Crystal record: Co2PdPtNi2 (P3m1)

Co2PdPtNi2 was derived from CoPdNi (P3m1; itself made from Ni by substitution) by making a 1 + 1 superlattice of Pd and Pt (0001) planes.

Structure relaxed by PBEsol in a DFT program. Also run on that structure: r2SCAN. Relaxed separately: the machine-learned potential PET-OMat-S.

Computing times, on virtual CPUs of a shared Intel Xeon (Granite Rapids) server
Method | k-points | One run
PBEsol | 16×16×3 | 95 s on 4 CPUs
r2SCAN | 16×16×3 | 4.2 min on 2 CPUs
PET-OMat-S | n/a | under 1 s on 1 CPU
One run is the wall time to compute the 6-atom cell from scratch, at fixed geometry with those k-points, plus any analysis of its bands, orbitals and charges, which differs between methods.

The density of states is a broadened average over interpolated bands, and can be 20% or more from the value at the Fermi level itself. Bulk Co2PdPtNi2 (1 + 1 superlattice) was computed with parallel spins. At its relaxed geometry under PBEsol, the lower of two antiparallel starts ends within 15 meV per magnetic atom, so the true order is left open. The k-mesh alone can make changes of about 3% in the density of states, so its trend here is hardly resolved.

The crystal is trigonal (P3m1). Its primitive cell in fractional coordinates:
a, b, c = 2.61, 2.61, 12.391 Å; α, β, γ = 90°, 90°, 120°
Co 0 0 0.4939
Co 0 0 0.9921
Ni 0.6667 0.3333 0.3417
Ni 0.6667 0.3333 0.8401
Pt 0.3333 0.6667 0.166
Pd 0.3333 0.6667 0.6662

Property | Method and value
Formation energy (eV/atom) | PBEsol gives 0.051, PET-OMat-S gives 0.031
Spin moment per atom (μB) | PBEsol gives 0.93, r2SCAN gives 0.98
Volume per atom (Å³) | PBEsol gives 12.18, PET-OMat-S gives 12.65
Bulk modulus (GPa) | PET-OMat-S gives 195
Density of states within 0.4 eV of E_F (states/eV per atom) | PBEsol gives 1.18, r2SCAN gives 0.99

It has no band gap in PBEsol, and the states at the Fermi level are mainly Co d and Ni d.

At 0 K, PET-OMat-S finds no imaginary vibration at the zone centre. In PBEsol it is unstable against its elements.